Relaxed structures: Ba2HfOS3

Films of Ba2HfOS3 with (010) faces were cut to different thicknesses. Each has the bulk's composition, and bare surfaces. Indices refer to the conventional cell of the ordered crystal (Immm). The in-plane lattice was held at the bulk's, and all atoms relaxed.

Ba2HfOS3 (Immm), relaxed in HSE06:
{"group": "Immm", "cell": {"a": 4.13, "b": 5.039, "c": 16.254}, "sites": [["Ba", "4i", 0, 0, 0.3542], ["Hf", "2a", 0, 0, 0], ["O", "2b", 0, 0.5, 0.5], ["S", "2d", 0, 0.5, 0], ["S", "4i", 0, 0, 0.1601]]}

Ba2HfOS3 (Immm), relaxed in r2SCAN+D3(BJ):
{"group": "Immm", "cell": {"a": 4.129, "b": 5.015, "c": 16.183}, "sites": [["Ba", "4i", 0, 0, 0.3542], ["Hf", "2a", 0, 0, 0], ["O", "2b", 0, 0.5, 0.5], ["S", "2d", 0, 0.5, 0], ["S", "4i", 0, 0, 0.1605]]}

The (010) surface of Ba2HfOS3 (Immm), 5.0 Å film, relaxed in HSE06:
14
Lattice="16.2534 0 0 0 4.13 0 0 0 15.4897" pbc="T T F"
S 0 0 5.944
Ba 2.381 2.065 6.618
Ba 13.872 2.065 6.618
S 5.628 2.065 6.674
S 10.625 2.065 6.674
Hf 8.127 2.065 7.08
O 8.127 0 7.151
O 0 2.065 8.339
Hf 0 0 8.41
S 2.498 0 8.816
S 13.755 0 8.816
Ba 5.746 0 8.872
Ba 10.508 0 8.872
S 8.127 2.065 9.546

The (010) surface of Ba2HfOS3 (Immm), 5.0 Å film, relaxed in PBEsol:
14
Lattice="16.0267 0 0 0 4.118 0 0 0 15.4897" pbc="T T F"
S 0 0 5.937
Ba 2.346 2.059 6.616
Ba 13.681 2.059 6.616
S 5.535 2.059 6.693
S 10.492 2.059 6.693
Hf 8.013 2.059 7.102
O 8.013 0 7.188
O 0 2.059 8.302
Hf 0 0 8.388
S 2.479 0 8.797
S 13.548 0 8.797
Ba 5.668 0 8.874
Ba 10.359 0 8.874
S 8.013 2.059 9.552

The (010) surface of Ba2HfOS3 (Immm), 5.0 Å film, relaxed in r2SCAN:
14
Lattice="16.2725 0 0 0 4.1422 0 0 0 15.4897" pbc="T T F"
S 0 0 5.915
Ba 2.393 2.071 6.595
Ba 13.88 2.071 6.595
S 5.644 2.071 6.682
S 10.629 2.071 6.682
Hf 8.136 2.071 7.111
O 8.136 0 7.187
O 0 2.071 8.302
Hf 0 0 8.378
S 2.492 0 8.807
S 13.78 0 8.807
Ba 5.743 0 8.895
Ba 10.529 0 8.895
S 8.136 2.071 9.575

The (010) surface of Ba2HfOS3 (Immm), 5.0 Å film, relaxed in r2SCAN+D3(BJ):
14
Lattice="16.1828 0 0 0 4.1293 0 0 0 15.4897" pbc="T T F"
S 0 0 5.914
Ba 2.385 2.065 6.587
Ba 13.798 2.065 6.587
S 5.604 2.065 6.679
S 10.578 2.065 6.679
Hf 8.091 2.065 7.11
O 8.091 0 7.19
O 0 2.065 8.299
Hf 0 0 8.38
S 2.487 0 8.811
S 13.696 0 8.811
Ba 5.706 0 8.902
Ba 10.477 0 8.902
S 8.091 2.065 9.576

The (010) surface of Ba2HfOS3 (Immm), 7.5 Å film, relaxed in HSE06:
21
Lattice="16.2534 0 0 0 4.13 0 0 0 17.9793" pbc="T T F"
S 0 0 6.381
O 8.127 0 6.371
Hf 8.127 2.065 6.539
S 5.531 2.065 6.58
S 10.723 2.065 6.58
Ba 2.427 2.065 6.698
Ba 13.826 2.065 6.698
Hf 0 0 8.99
S 2.597 0 8.99
Ba 5.802 0 8.99
Ba 10.451 0 8.99
S 13.656 0 8.99
O 0 2.065 8.99
S 8.127 2.065 8.99
Ba 2.427 2.065 11.281
Ba 13.826 2.065 11.281
S 5.531 2.065 11.399
Hf 8.127 2.065 11.441
S 10.723 2.065 11.399
S 0 0 11.598
O 8.127 0 11.608

The (010) surface of Ba2HfOS3 (Immm), 7.5 Å film, relaxed in PBEsol:
21
Lattice="16.0267 0 0 0 4.118 0 0 0 17.9793" pbc="T T F"
S 0 0 6.403
O 8.013 0 6.383
S 5.438 2.059 6.618
Hf 8.013 2.059 6.565
S 10.589 2.059 6.618
Ba 2.38 2.059 6.733
Ba 13.647 2.059 6.733
Hf 0 0 8.99
S 2.578 0 8.99
Ba 5.728 0 8.99
Ba 10.299 0 8.99
S 13.449 0 8.99
O 0 2.059 8.99
S 8.013 2.059 8.99
Ba 2.38 2.059 11.246
Ba 13.647 2.059 11.246
S 5.438 2.059 11.361
Hf 8.013 2.059 11.414
S 10.589 2.059 11.361
S 0 0 11.577
O 8.013 0 11.596

The (010) surface of Ba2HfOS3 (Immm), 7.5 Å film, relaxed in r2SCAN:
21
Lattice="16.2725 0 0 0 4.1422 0 0 0 17.9793" pbc="T T F"
S 0 0 6.382
O 8.136 0 6.402
Hf 8.136 2.071 6.549
S 5.543 2.071 6.566
S 10.729 2.071 6.566
Ba 2.43 2.071 6.688
Ba 13.842 2.071 6.688
Hf 0 0 8.99
S 2.6 0 8.99
Ba 5.81 0 8.99
Ba 10.462 0 8.99
S 13.673 0 8.99
O 0 2.071 8.99
S 8.136 2.071 8.99
Ba 2.43 2.071 11.291
Ba 13.842 2.071 11.291
S 5.543 2.071 11.413
Hf 8.136 2.071 11.43
S 10.729 2.071 11.413
S 0 0 11.598
O 8.136 0 11.577

The (010) surface of Ba2HfOS3 (Immm), 7.5 Å film, relaxed in r2SCAN+D3(BJ):
21
Lattice="16.1828 0 0 0 4.1293 0 0 0 17.9793" pbc="T T F"
S 0 0 6.382
O 8.091 0 6.394
Hf 8.091 2.065 6.549
S 5.505 2.065 6.57
S 10.677 2.065 6.57
Ba 2.416 2.065 6.687
Ba 13.767 2.065 6.687
Hf 0 0 8.99
S 2.591 0 8.99
Ba 5.773 0 8.99
Ba 10.41 0 8.99
S 13.591 0 8.99
O 0 2.065 8.99
S 8.091 2.065 8.99
Ba 2.416 2.065 11.292
Ba 13.767 2.065 11.292
S 5.505 2.065 11.41
Hf 8.091 2.065 11.431
S 10.677 2.065 11.41
S 0 0 11.597
O 8.091 0 11.586

The (010) surface of Ba2HfOS3 (Immm), 10.0 Å film, relaxed in HSE06:
28
Lattice="16.2534 0 0 0 4.13 0 0 0 20.469" pbc="T T F"
S 0 0 6.074
Ba 2.369 2.065 6.629
S 5.597 2.065 6.562
S 10.656 2.065 6.562
Ba 13.885 2.065 6.629
Hf 8.127 2.065 6.806
O 8.127 0 6.914
O 0 2.065 8.484
Hf 0 0 8.634
S 2.582 0 8.881
Ba 5.784 0 8.884
Ba 10.47 0 8.884
S 13.671 0 8.881
S 8.127 2.065 9.261
S 0 0 11.208
Ba 2.343 2.065 11.585
S 5.545 2.065 11.588
S 10.709 2.065 11.588
Ba 13.91 2.065 11.585
Hf 8.127 2.065 11.835
O 8.127 0 11.985
O 0 2.065 13.555
Hf 0 0 13.663
Ba 5.758 0 13.84
Ba 10.495 0 13.84
S 2.53 0 13.907
S 13.724 0 13.907
S 8.127 2.065 14.395

The (010) surface of Ba2HfOS3 (Immm), 10.0 Å film, relaxed in PBEsol:
28
Lattice="16.0267 0 0 0 4.118 0 0 0 20.469" pbc="T T F"
S 0 0 6.087
S 5.506 2.059 6.611
S 10.521 2.059 6.611
Ba 2.329 2.059 6.664
Ba 13.697 2.059 6.664
Hf 8.013 2.059 6.865
O 8.013 0 7.021
O 0 2.059 8.459
Hf 0 0 8.63
S 2.558 0 8.898
Ba 5.712 0 8.918
Ba 10.315 0 8.918
S 13.469 0 8.898
S 8.013 2.059 9.298
S 0 0 11.171
Ba 2.302 2.059 11.551
S 5.455 2.059 11.571
S 10.572 2.059 11.571
Ba 13.725 2.059 11.551
Hf 8.013 2.059 11.839
O 8.013 0 12.01
O 0 2.059 13.448
Hf 0 0 13.604
Ba 5.684 0 13.805
Ba 10.343 0 13.805
S 2.508 0 13.858
S 13.519 0 13.858
S 8.013 2.059 14.382

The (010) surface of Ba2HfOS3 (Immm), 10.0 Å film, relaxed in r2SCAN:
28
Lattice="16.2725 0 0 0 4.1422 0 0 0 20.469" pbc="T T F"
S 0 0 6.067
Ba 2.383 2.071 6.611
S 5.613 2.071 6.555
S 10.66 2.071 6.555
Ba 13.89 2.071 6.611
Hf 8.136 2.071 6.825
O 8.136 0 6.953
O 0 2.071 8.481
Hf 0 0 8.624
S 2.586 0 8.875
Ba 5.793 0 8.9
Ba 10.48 0 8.9
S 13.687 0 8.875
S 8.136 2.071 9.277
S 0 0 11.192
Ba 2.343 2.071 11.569
S 5.55 2.071 11.594
S 10.722 2.071 11.594
Ba 13.929 2.071 11.569
Hf 8.136 2.071 11.845
O 8.136 0 11.988
O 0 2.071 13.516
Hf 0 0 13.644
S 2.524 0 13.914
Ba 5.754 0 13.858
Ba 10.519 0 13.858
S 13.749 0 13.914
S 8.136 2.071 14.403

The (010) surface of Ba2HfOS3 (Immm), 10.0 Å film, relaxed in r2SCAN+D3(BJ):
28
Lattice="16.1828 0 0 0 4.1293 0 0 0 20.469" pbc="T T F"
S 0 0 6.076
Ba 2.375 2.065 6.618
S 5.572 2.065 6.561
S 10.611 2.065 6.561
Ba 13.808 2.065 6.618
Hf 8.091 2.065 6.827
O 8.091 0 6.961
O 0 2.065 8.488
Hf 0 0 8.633
S 2.579 0 8.888
Ba 5.758 0 8.912
Ba 10.424 0 8.912
S 13.604 0 8.888
S 8.091 2.065 9.277
S 0 0 11.192
Ba 2.333 2.065 11.557
S 5.512 2.065 11.581
S 10.671 2.065 11.581
Ba 13.85 2.065 11.557
Hf 8.091 2.065 11.836
O 8.091 0 11.981
O 0 2.065 13.508
Hf 0 0 13.642
S 2.52 0 13.908
Ba 5.717 0 13.851
Ba 10.466 0 13.851
S 13.663 0 13.908
S 8.091 2.065 14.393

The (010) surface of Ba2HfOS3 (Immm), 12.4 Å film, relaxed in HSE06:
35
Lattice="16.2534 0 0 0 4.13 0 0 0 22.9587" pbc="T T F"
S 0 0 6.299
O 8.127 0 6.315
Hf 8.127 2.065 6.509
S 5.537 2.065 6.595
S 10.717 2.065 6.595
Ba 2.409 2.065 6.729
Ba 13.844 2.065 6.729
O 0 2.065 8.818
Hf 0 0 8.856
Ba 5.788 0 8.94
Ba 10.466 0 8.94
S 2.589 0 8.998
S 13.665 0 8.998
S 8.127 2.065 8.959
S 0 0 11.479
O 8.127 0 11.479
Ba 2.382 2.065 11.479
S 5.514 2.065 11.479
Hf 8.127 2.065 11.479
S 10.74 2.065 11.479
Ba 13.871 2.065 11.479
S 2.589 0 13.961
Ba 5.788 0 14.019
Ba 10.466 0 14.019
S 13.665 0 13.961
S 8.127 2.065 14
Hf 0 0 14.103
O 0 2.065 14.14
Ba 2.409 2.065 16.229
Ba 13.844 2.065 16.229
S 5.537 2.065 16.364
Hf 8.127 2.065 16.45
S 10.717 2.065 16.364
O 8.127 0 16.644
S 0 0 16.66

The (010) surface of Ba2HfOS3 (Immm), 12.4 Å film, relaxed in PBEsol:
35
Lattice="16.0267 0 0 0 4.118 0 0 0 22.9587" pbc="T T F"
S 0 0 6.347
O 8.013 0 6.333
Hf 8.013 2.059 6.555
S 5.446 2.059 6.678
S 10.581 2.059 6.678
Ba 2.364 2.059 6.801
Ba 13.663 2.059 6.801
O 0 2.059 8.832
Hf 0 0 8.886
S 2.568 0 9.042
Ba 5.713 0 8.992
Ba 10.313 0 8.992
S 13.459 0 9.042
S 8.013 2.059 8.986
S 0 0 11.479
O 8.013 0 11.479
Ba 2.34 2.059 11.479
S 5.419 2.059 11.479
Hf 8.013 2.059 11.479
S 10.608 2.059 11.479
Ba 13.687 2.059 11.479
S 2.568 0 13.917
S 13.459 0 13.917
Ba 5.713 0 13.967
Ba 10.313 0 13.967
S 8.013 2.059 13.973
Hf 0 0 14.073
O 0 2.059 14.127
Ba 2.364 2.059 16.158
Ba 13.663 2.059 16.158
S 5.446 2.059 16.281
S 10.581 2.059 16.281
Hf 8.013 2.059 16.403
S 0 0 16.611
O 8.013 0 16.626

The (010) surface of Ba2HfOS3 (Immm), 12.4 Å film, relaxed in r2SCAN:
35
Lattice="16.2725 0 0 0 4.1422 0 0 0 22.9587" pbc="T T F"
S 0 0 6.3
O 8.136 0 6.364
Hf 8.136 2.071 6.527
S 5.548 2.071 6.574
S 10.724 2.071 6.574
Ba 2.415 2.071 6.716
Ba 13.858 2.071 6.716
O 0 2.071 8.825
Hf 0 0 8.857
Ba 5.795 0 8.936
Ba 10.477 0 8.936
S 2.591 0 8.994
S 13.681 0 8.994
S 8.136 2.071 8.967
S 0 0 11.479
O 8.136 0 11.479
Ba 2.381 2.071 11.479
S 5.522 2.071 11.479
Hf 8.136 2.071 11.479
S 10.751 2.071 11.479
Ba 13.891 2.071 11.479
S 2.591 0 13.964
Ba 5.795 0 14.023
Ba 10.477 0 14.023
S 13.681 0 13.964
S 8.136 2.071 13.992
Hf 0 0 14.102
O 0 2.071 14.133
Ba 2.415 2.071 16.243
Ba 13.858 2.071 16.243
S 5.548 2.071 16.385
Hf 8.136 2.071 16.431
S 10.724 2.071 16.385
O 8.136 0 16.595
S 0 0 16.658

The (010) surface of Ba2HfOS3 (Immm), 12.4 Å film, relaxed in r2SCAN+D3(BJ):
35
Lattice="16.1828 0 0 0 4.1293 0 0 0 22.9587" pbc="T T F"
S 0 0 6.312
O 8.091 0 6.35
Hf 8.091 2.065 6.531
S 5.51 2.065 6.593
S 10.673 2.065 6.593
Ba 2.404 2.065 6.727
Ba 13.779 2.065 6.727
O 0 2.065 8.836
Hf 0 0 8.868
S 2.585 0 9.008
Ba 5.758 0 8.954
Ba 10.424 0 8.954
S 13.598 0 9.008
S 8.091 2.065 8.971
S 0 0 11.479
O 8.091 0 11.479
Ba 2.367 2.065 11.479
S 5.484 2.065 11.479
Hf 8.091 2.065 11.479
S 10.699 2.065 11.479
Ba 13.816 2.065 11.479
S 2.585 0 13.951
Ba 5.758 0 14.004
Ba 10.424 0 14.004
S 13.598 0 13.951
S 8.091 2.065 13.987
Hf 0 0 14.091
O 0 2.065 14.123
Ba 2.404 2.065 16.231
Ba 13.779 2.065 16.231
S 5.51 2.065 16.365
Hf 8.091 2.065 16.428
S 10.673 2.065 16.365
S 0 0 16.647
O 8.091 0 16.609
